Relaxed structures: Cd2Sn2AsP3

The Cd and Sn atoms of Cd2Sn2AsP3 were arranged in different patterns on the sites that they share. All patterns used one cell of 16 atoms with 8 of these sites, and the atoms and the lattice relaxed.

Cd2Sn2AsP3 (P1), relaxed in r2SCAN:
16
Lattice="-2.9848 -2.989 5.8415 2.9849 3.0107 5.8526 -5.9721 6.0019 0.011" pbc="T T T"
P -1.528 1.503 1.465
As -4.472 4.504 1.47
Sn -2.955 0.024 2.933
Cd -0.036 2.947 2.981
P -1.472 -1.431 4.378
P -4.458 1.449 4.393
P -1.473 4.569 4.389
P -4.46 7.449 4.404
Sn -5.941 -0.006 5.838
Cd -3.022 3.07 5.8
Sn -5.942 5.995 5.849
As -1.486 1.514 7.312
P -4.514 4.515 7.317
Sn -5.941 3.036 8.785
Cd -3.022 5.959 8.833
Cd -0.036 0.08 11.642

Cd2Sn2AsP3 (P1), relaxed in PBE:
16
Lattice="-3.0094 -3.0159 5.9073 3.0094 3.0373 5.9181 -6.0223 6.0566 0.0109" pbc="T T T"
P -1.532 1.517 1.481
As -4.524 4.545 1.486
Sn -2.978 0.025 2.966
Cd -0.039 2.967 3.018
P -1.482 -1.452 4.426
P -4.493 1.469 4.443
P -1.484 4.603 4.437
P -4.495 7.524 4.454
Sn -5.988 -0.006 5.904
Cd -3.05 3.105 5.861
Sn -5.99 6.049 5.915
As -1.513 1.528 7.393
P -4.543 4.556 7.399
Sn -5.989 3.064 8.884
Cd -3.05 6.006 8.936
Cd -0.039 0.087 11.768

Cd2Sn2AsP3 (Fmm2), relaxed in PBE:
{"group": "Fmm2", "cell": {"a": 8.37, "b": 8.449, "c": 12.184}, "sites": [["As", "4a", 0, 0, 0.1257], ["Cd", "8d", 0.2401, 0, 0.5001], ["P", "4a", 0, 0, 0.6317], ["P", "8b", 0.25, 0.25, 0.3794], ["Sn", "8c", 0, 0.2463, 0.7552]]}

Cd2Sn2AsP3 (Cm), relaxed in PBE:
{"group": "Cm", "cell": {"a": 11.924, "b": 8.522, "c": 8.537, "beta": 90.16}, "sites": [["As", "2a", 0.1273, 0.5, 0.7607], ["As", "2a", 0.128, 0, 0.2506], ["Cd", "2a", 0.0004, 0.5, 0.5073], ["Cd", "2a", 0.4949, 0.5, 0.9874], ["Cd", "4b", 0.2476, 0.2415, 0.7579], ["P", "2a", 0.1227, 0, 0.7502], ["P", "2a", 0.1326, 0.5, 0.2583], ["P", "4b", 0.3781, 0.2443, 0.0081], ["P", "4b", 0.3786, 0.2535, 0.5085], ["Sn", "2a", 0.0021, 0, 0.5112], ["Sn", "2a", 0.0041, 0.5, 0.0099], ["Sn", "4b", 0.2636, 0.2539, 0.2582]]}

Cd2Sn2AsP3 (Pc), relaxed in PBE:
{"group": "Pc", "cell": {"a": 7.32, "b": 8.527, "c": 8.528, "beta": 125.47}, "sites": [["As", "2a", 0.7487, 0.2574, 0.8768], ["Cd", "2a", 0.026, 0.4888, 0.5135], ["Cd", "2a", 0.4905, 0.2559, 0.0061], ["P", "2a", 0.2418, 0.0007, 0.3725], ["P", "2a", 0.2574, 0.4924, 0.3787], ["P", "2a", 0.7486, 0.2503, 0.3791], ["Sn", "2a", 0.4964, 0.251, 0.4963], ["Sn", "2a", 0.9829, 0.0024, 0.4934]]}
